Trigonal LaScPt2Ga2 from first principles

LaScPt2Ga2 was built from SrScPt2Ga2 (P-3m1) by replacing Sr by La.

How was it computed?
Our DFT code relaxed the cell in r2SCAN, with our DFT code's soft PAW datasets, plane waves to 500 eV, Gaussian smearing of 0.1 eV. A copy was also relaxed with PBEsol (our DFT code).

Computing times, on virtual CPUs of a shared AMD EPYC server
Method | k-points | One run
r2SCAN (our DFT code) | 11×11×6 | 59 s on 1 CPU
PBEsol (our DFT code) | 11×11×6 | 49 s on 1 CPU
SCAN+rVV10 (VASP) | 11×11×6 | not given
r2SCAN+rVV10 (VASP) | 11×11×6 | not given
HSE06 (our DFT code) | 9×9×5 | 77 s on 6 CPUs
One run is the wall time to compute the 6-atom cell from scratch, at fixed geometry with those k-points, plus any analysis of its bands, orbitals and charges, which differs between methods.

The plasma energy is the unscreened one, from the bands' slopes on the Fermi surface, which was sampled on a fine grid of its own, and not on the k-mesh. It is not the plasmon's energy, which is shifted by transitions between bands. Among metals that have been measured, Drude fits to optical data mostly come within 10% of such values for simple and noble metals. They are up to about 40% lower for transition metals and their compounds, and lower still for strongly correlated ones. The mean over directions is a root mean square. Spin-orbit coupling can matter with Pt: in tests on metals with 5d elements, it lowered the plasma energy by 5% typically and 17% at most. The resistivity is only the part that phonons cause in a perfect, ordered crystal, by the Boltzmann equation with harmonic phonons and no thermal expansion. In tests, half of 74 compounds measured 1.1 to 2 times r2SCAN's value, or 1.2 to 2.1 times PBEsol's, in part from their defects. A quarter measured more, carbides often several times as much, and a few about a third less than was computed. Spin-orbit coupling is left out, and can matter with Pt: in tests with Ta, W, Re, Ir and Pt, leaving it out put the resistivity 4 to 36% low. The mean over directions is the inverse of the mean conductivity, and is near a polycrystal's value.

What does the calculation predict?
Formation energy (eV/atom): r2SCAN gives −1.161, PBEsol gives −1.058
Volume per atom (Å³): r2SCAN gives 19.95, PBEsol gives 19.38
Resistivity from phonons at 300 K (mean over directions), in μΩ cm: r2SCAN gives 36.4, PBEsol gives 36.2
Drude plasma energy (mean over directions), in eV: r2SCAN gives 4.18, PBEsol gives 4.10

It has no band gap in r2SCAN. It has none in HSE06 either.

What is known of its stability?
At 0 K, r2SCAN finds no imaginary vibration in a supercell of 192 atoms.

Where are the atoms?
The crystal is trigonal, P-3m1 (No. 164), with a = 4.426 Å, c = 7.054 Å. Its sites are Sc 1b (0, 0, 1/2); Ga 2d (2/3, 1/3, 0.303); La 1a (0, 0, 0); Pt 2d (1/3, 2/3, 0.298).